Relaxed structures: Na2ZnBr4

Biaxial strain was applied to Na2ZnBr4 in the (001) plane. Positive strain is tensile. The atoms and the rest of the lattice relaxed, so that the only stress is the imposed one.

Na2ZnBr4 (Pnma), relaxed in r2SCAN (VASP):
{"group": "Pnma", "cell": {"a": 14.45, "b": 8.47, "c": 6.739}, "sites": [["Br", "4c", 0.0659, 0.25, 0.2627], ["Br", "4c", 0.0909, 0.75, 0.2417], ["Br", "8d", 0.1659, 0.5233, 0.7447], ["Na", "4a", 0, 0, 0], ["Na", "4c", 0.232, 0.25, 0.5097], ["Zn", "4c", 0.0892, 0.75, 0.5962]]}

Na2ZnBr4 (Pnma), -0.75% biaxial strain in the (001) plane, relaxed in r2SCAN (VASP):
{"group": "Pnma", "cell": {"a": 14.373, "b": 8.39, "c": 6.775}, "sites": [["Br", "4c", 0.0666, 0.25, 0.2625], ["Br", "4c", 0.0909, 0.75, 0.2444], ["Br", "8d", 0.1662, 0.5218, 0.7463], ["Na", "4a", 0, 0, 0], ["Na", "4c", 0.232, 0.25, 0.51], ["Zn", "4c", 0.0892, 0.75, 0.5969]]}

Na2ZnBr4 (Pnma), -0.75% biaxial strain in the (001) plane, relaxed in PBEsol (GPAW):
{"group": "Pnma", "cell": {"a": 14.328, "b": 8.461, "c": 6.739}, "sites": [["Br", "4c", 0.0647, 0.25, 0.2631], ["Br", "4c", 0.0918, 0.75, 0.2426], ["Br", "8d", 0.1675, 0.5249, 0.7458], ["Na", "4a", 0, 0, 0], ["Na", "4c", 0.2307, 0.25, 0.5113], ["Zn", "4c", 0.0909, 0.75, 0.5958]]}

Na2ZnBr4 (Pnma), -1.5% biaxial strain in the (001) plane, relaxed in r2SCAN (VASP):
{"group": "Pnma", "cell": {"a": 14.264, "b": 8.327, "c": 6.811}, "sites": [["Br", "4c", 0.0679, 0.25, 0.2619], ["Br", "4c", 0.0904, 0.75, 0.2468], ["Br", "8d", 0.1664, 0.5206, 0.7473], ["Na", "4a", 0, 0, 0], ["Na", "4c", 0.233, 0.25, 0.511], ["Zn", "4c", 0.0889, 0.75, 0.5976]]}

Na2ZnBr4 (Pnma), -1.5% biaxial strain in the (001) plane, relaxed in PBEsol (GPAW):
{"group": "Pnma", "cell": {"a": 14.22, "b": 8.397, "c": 6.778}, "sites": [["Br", "4c", 0.0658, 0.25, 0.2624], ["Br", "4c", 0.0913, 0.75, 0.2448], ["Br", "8d", 0.1678, 0.5237, 0.7463], ["Na", "4a", 0, 0, 0], ["Na", "4c", 0.2312, 0.25, 0.5115], ["Zn", "4c", 0.0907, 0.75, 0.5959]]}

Na2ZnBr4 (Pnma), -2.25% biaxial strain in the (001) plane, relaxed in r2SCAN (VASP):
{"group": "Pnma", "cell": {"a": 14.155, "b": 8.263, "c": 6.847}, "sites": [["Br", "4c", 0.0689, 0.25, 0.2612], ["Br", "4c", 0.0899, 0.75, 0.2488], ["Br", "8d", 0.1668, 0.5197, 0.7482], ["Na", "4a", 0, 0, 0], ["Na", "4c", 0.2334, 0.25, 0.5119], ["Zn", "4c", 0.0886, 0.75, 0.5977]]}

Na2ZnBr4 (Pnma), -2.25% biaxial strain in the (001) plane, relaxed in PBEsol (GPAW):
{"group": "Pnma", "cell": {"a": 14.111, "b": 8.333, "c": 6.818}, "sites": [["Br", "4c", 0.0668, 0.25, 0.2617], ["Br", "4c", 0.0909, 0.75, 0.2469], ["Br", "8d", 0.1681, 0.5225, 0.7468], ["Na", "4a", 0, 0, 0], ["Na", "4c", 0.2318, 0.25, 0.5115], ["Zn", "4c", 0.0905, 0.75, 0.596]]}

Na2ZnBr4 (Pnma), -2.25% biaxial strain in the (001) plane, other dimensions held, relaxed in r2SCAN (VASP):
{"group": "Pnma", "cell": {"a": 14.155, "b": 8.263, "c": 6.741}, "sites": [["Br", "4c", 0.0686, 0.25, 0.2618], ["Br", "4c", 0.0902, 0.75, 0.2426], ["Br", "8d", 0.1668, 0.5188, 0.7457], ["Na", "4a", 0, 0, 0], ["Na", "4c", 0.2344, 0.25, 0.5077], ["Zn", "4c", 0.0889, 0.75, 0.5956]]}

Na2ZnBr4 (Pnma), -2.25% biaxial strain in the (001) plane, other dimensions held, relaxed in PBEsol (GPAW):
{"group": "Pnma", "cell": {"a": 14.111, "b": 8.333, "c": 6.701}, "sites": [["Br", "4c", 0.0671, 0.25, 0.2613], ["Br", "4c", 0.091, 0.75, 0.2435], ["Br", "8d", 0.1685, 0.5222, 0.7482], ["Na", "4a", 0, 0, 0], ["Na", "4c", 0.2314, 0.25, 0.5126], ["Zn", "4c", 0.0907, 0.75, 0.5976]]}
